Ru2AlSi2 (P-3m1)

This crystal was modelled from Co2AlSi2 (P-3m1) by replacing Co by Ru.

How was it computed?
Our DFT code relaxed the cell in r2SCAN, with our DFT code's soft PAW datasets, plane waves to 500 eV, Gaussian smearing of 0.1 eV. A copy was also relaxed with the hybrid HSE06 (our DFT code), the machine-learned potential MACE-MPA-0 and rMS-RPBEl (VASP).

Computing times, on virtual CPUs of a shared AMD EPYC server
Method | k-points | One run
r2SCAN (our DFT code) | 12×12×9 | 49 s on 1 CPU
r2SCAN (VASP) | 12×12×9 | not given
rMS-RPBEl (VASP) | 12×12×9 | not given
r2SCAN+rVV10 (our DFT code) | 12×12×9 | 64 s on 1 CPU
HSE06 (our DFT code) | 10×10×7 | 31 s on 4 CPUs
RPA@PBEsol (VASP) | n/a | not given
MACE-MPA-0 | n/a | 1 s on 1 CPU
PBEsol+DMFT (w2dynamics) | 14×14×10 | not given
One run is the wall time to compute the 5-atom cell from scratch, at fixed geometry with those k-points, plus any analysis of its bands, orbitals and charges, which differs between methods. The RPA's time for a cell covers about twenty starts of its program, on the primitive cell and several k-meshes, which count as one run. DMFT's k-points and times are for primitive cells, which can have fewer atoms, and one run covers its bands and all the iterations of its loop.

A machine-learned potential finds that this structure, once disturbed, distorts and gains at least 46 meV per atom. HSE06 tends to make a metal's bands too wide and its moments too large, so a GGA is often nearer to measurement. rMS-RPBEl is a regularised meta-GGA “made simple”, meant for molecules on metals. The density of states is a broadened average over interpolated bands, and can be 20% or more from the value at the Fermi level itself.

Where are the atoms?
The crystal is trigonal, P-3m1 (No. 164), with a = 4.099 Å, c = 4.911 Å. Its sites are Al 1a (0, 0, 0); Si 2d (2/3, 1/3, 0.349); Ru 2d (1/3, 2/3, 0.169).

What does the calculation predict?
Property | Method and value
Formation energy (eV/atom) | r2SCAN gives −0.436, HSE06 gives −0.521, MACE-MPA-0 gives −0.470, rMS-RPBEl gives −0.395
Volume per atom (Å³) | r2SCAN gives 14.29, HSE06 gives 14.12, MACE-MPA-0 gives 14.78, rMS-RPBEl gives 14.42
Density of states at E_F (states/eV per atom) | r2SCAN gives 0.56, HSE06 gives 0.45, rMS-RPBEl gives 0.61
Highest phonon at Γ (cm⁻¹) | r2SCAN gives 386, MACE-MPA-0 gives 344

It has no band gap in r2SCAN, and the states at the Fermi level are mainly Ru d. It has none in HSE06 either. Dynamical mean-field theory (PBEsol+DMFT in w2dynamics; U = 4.7 eV and J = 0.62 eV on Ru d) describes the paramagnet at 600 K. Such results depend on U and J. The paramagnet is a Fermi liquid. It has a mass enhancement of 1.1 and no large unscreened d moment.

What is known of its stability?
At 0 K, r2SCAN finds no imaginary vibration at the zone centre, though PBEsol in our DFT code finds it unstable against strain. The RPA's numerical error is about 5 meV per atom in a crystal with a clear gap and 15 in one without (40 in a magnetic metal), or at times three times that, so it doesn't resolve smaller differences. In RPA@PBEsol (VASP), at the r2SCAN geometry and so with some strain energy, this crystal's formation energy from the elements is −0.337 eV/atom.